Orthorhombic Be2MgZn5S8 from first principles

Be2MgZn5S8 was built from BeZn3S4 (I-42m) by replacing 16.7% of the Zn by Mg in an ordered pattern.

The geometry is from HSE06 (VASP, 450 eV cutoff) under symmetry constraints. Values from r2SCAN (VASP) and the machine-learned potential MACE-MPA-0 follow a separate relaxation.

Computing times, on virtual CPUs of a shared Intel Xeon server
Method | k-points | One run
HSE06 (VASP) | 3×3×2 | 5.6 min on 16 CPUs
r2SCAN (VASP) | 5×5×4 | 3.9 min on 12 CPUs
M05 (VASP) | 3×3×2 | 6.2 min on 16 CPUs
MACE-MPA-0 | n/a | under 1 s on 1 CPU
One run is the wall time to compute the 16-atom cell from scratch, at fixed geometry with those k-points, plus any analysis of its bands, orbitals and charges, which differs between methods. Semilocal runs correct the energies, forces and stresses of HSE06 (VASP) for a coarse k-mesh, and a single run's time leaves them out.

The formation energy's elemental references include the S8 molecule. The HSE06 k-mesh is coarse, which can put its gap about 0.05 eV off.

The crystal is orthorhombic (Amm2). Its primitive cell in POSCAR format:
Be2MgZn5S8
1.0
-2.6649 2.6649 -5.2482
2.6649 -2.6649 -5.2482
-5.3327 -5.3327 0
Be S Mg Zn
2 8 1 5
Direct
0.5018 0.5018 0
0.9984 0.9984 0.5
0.3948 0.8473 0
0.8856 0.3468 0.5
0.88 0.88 0.7253
0.383 0.383 0.2314
0.8473 0.3948 0
0.3468 0.8856 0.5
0.383 0.383 0.7686
0.88 0.88 0.2747
0.9998 0.9998 0
0.4999 0.4999 0.5
0.4997 0.0002 0.7477
0.0002 0.4997 0.2523
0.0002 0.4997 0.7477
0.4997 0.0002 0.2523

Band gap (eV): HSE06 gives 4.01, r2SCAN gives 3.45
Formation energy (eV/atom): HSE06 gives −1.058, r2SCAN gives −1.111, MACE-MPA-0 gives −0.938
Volume per atom (Å³): HSE06 gives 18.65, r2SCAN gives 18.48, MACE-MPA-0 gives 18.91
Bulk modulus (GPa): MACE-MPA-0 gives 74

In HSE06 the gap is direct in this ordered cell; the valence edge is mainly S p; the conduction edge is mainly S s and Zn s.

At 0 K, MACE-MPA-0 finds no imaginary vibration in a supercell of 64 atoms.